Crystal record: Hf3Nb2O10 (R-3m)

This crystal was derived from Hf3Ti2O10 (R-3m; itself made from HfO2 by substitution) by replacing Ti by V, then replacing V by Nb.

Method
We optimised the atoms and lattice with plane-wave r2SCAN in VASP, keeping the symmetry. For comparison we relaxed it with the machine-learned potential PET-OMat-S.

Computing times, on virtual CPUs of a shared Intel Xeon server
Method | k-points | One run
r2SCAN (VASP) | 10×10×10 | not given
OFR2 (VASP) | 10×10×10 | not given
PET-OMat-S | n/a | under 1 s on 1 CPU
PBEsol+DMFT (w2dynamics) | 12×12×12 | 26 min on 8 CPUs
One run is the wall time to compute the 15-atom cell from scratch, at fixed geometry with those k-points, plus any analysis of its bands, orbitals and charges, which differs between methods. DMFT's k-points and times are for primitive cells, which can have fewer atoms, and one run covers its bands and all the iterations of its loop.

A machine-learned potential finds that this structure, once disturbed, distorts and gains at least 14 meV per atom. The density of states is a broadened average over interpolated bands, and can be 20% or more from the value at the Fermi level itself. A review of the runs doubts the density of states, as the average over energy may be far from the value at the Fermi level itself, and can even change the other way.

Structure
data_Hf3Nb2O10
_symmetry_space_group_name_H-M 'R-3m'
_symmetry_Int_Tables_number 166
_cell_length_a 3.532
_cell_length_b 3.532
_cell_length_c 43.712
_cell_angle_alpha 90
_cell_angle_beta 90
_cell_angle_gamma 120
loop_
_atom_site_label
_atom_site_fract_x
_atom_site_fract_y
_atom_site_fract_z
O1 0 0 0.4496
O2 0 0 0.2504
O3 0 0 0.1501
O4 0 0 0.3502
O5 0 0 0.0501
Nb1 0 0 0.3999
Hf1 0 0 0.2002
Hf2 0 0 0

Properties
Property | Method and value
Formation energy (eV/atom) | r2SCAN gives −3.322
Volume per atom (Å³) | r2SCAN gives 10.50, PET-OMat-S gives 10.80
Bulk modulus (GPa) | PET-OMat-S gives 245
Density of states within 0.4 eV of E_F (states/eV per atom) | r2SCAN gives 0.62

It has no band gap in r2SCAN, and the states at the Fermi level are mainly Nb d. Dynamical mean-field theory (PBEsol+DMFT in w2dynamics; U = 3.1 eV and J = 0.48 eV on Nb d; a static U of 8 eV on O p) describes the paramagnet at 600 K. Such results depend on U and J, and a gap is typically 0.6 eV off. The paramagnet is an insulator, whose states are 86% Nb d just below the gap and 88% just above. It has a gap of about 0.4 eV and unscreened d moments of up to 0.9 μB.

Stability
At 0 K, PET-OMat-S finds it unstable, with imaginary vibration in a supercell of 60 atoms (down to 142i cm⁻¹).